Magnetic moments of LiNiP2 (P21/c)

The starting structure is that of LiP (P21/c), with the Li on one of its sites replaced by Ni.

Method
VASP relaxed the atoms and the lattice in PBE, with PBE PAW potentials (Li_sv, P, Ni_pv), a 520 eV cutoff, Gaussian smearing of 0.1 eV and 6×6×3 k-points along the computed cell's own vectors. The spins are collinear and spin–orbit coupling is left out, so no moment has an orbital part. An atom's moment is the part within a sphere round it, so the atoms' moments needn't add up to the cell's.

Computing times, on virtual CPUs of a shared server
Method | k-points | Work | Runs | Total CPU time
PBE (VASP) | 6×6×3 | 1 cell of 16 atoms, relaxed | 6 | 98 min
A total includes any relaxation, mostly from another method's geometry, and further runs for band edges, spin states, other properties or references, whose cells and meshes can differ.

The atoms moved far, or the cell changed much in shape, as it relaxed. So its bonds may not be those of the starting structure. The PBE formation energy is against the pure elements, each relaxed by the same method, and has no fitted corrections. In a test on known compounds, such values lay typically 0.05 eV per atom from measured enthalpies, and over 0.18 in one case of ten. It doesn't show whether the crystal is stable against other compounds.

Results
Net spin moment of the 16-atom cell: PBE gives 0.00 μB
Formation energy: PBE gives −0.499 eV/atom
Volume: PBE gives 14.10 Å³ per atom

In PBE the state given has no atom with a moment of 0.1 μB or more, and no gap or one of under 0.1 eV. Its spins started with sizes of 1.5 μB on Ni. The crystal was first relaxed from a start with parallel spins, and two other patterns of signs were then tried at that geometry. Both ended with much the same moments as the first. An order that wasn't tried may lie lower. The relaxation kept the symmetry of the atoms and their starting spins. Any distortions of under 0.02 Å were then averaged out.

Structure
The crystal is monoclinic, P21/c (No. 14), with a = 4.942 Å, b = 4.928 Å, c = 10.187 Å, β = 114.6°. These and the sites are of the conventional cell, and the computed one has 16 atoms.

Element | Site | Position | Spin moment in PBE (μB)
Li | 4e | 0.1196, 0.2112, 0.4644 | 0.00
P | 4e | 0.2705, 0.0572, 0.2486 | 0.00
P | 4e | 0.7985, 0.2042, 0.1268 | 0.00
Ni | 4e | 0.5398, 0.3840, 0.3978 | 0.00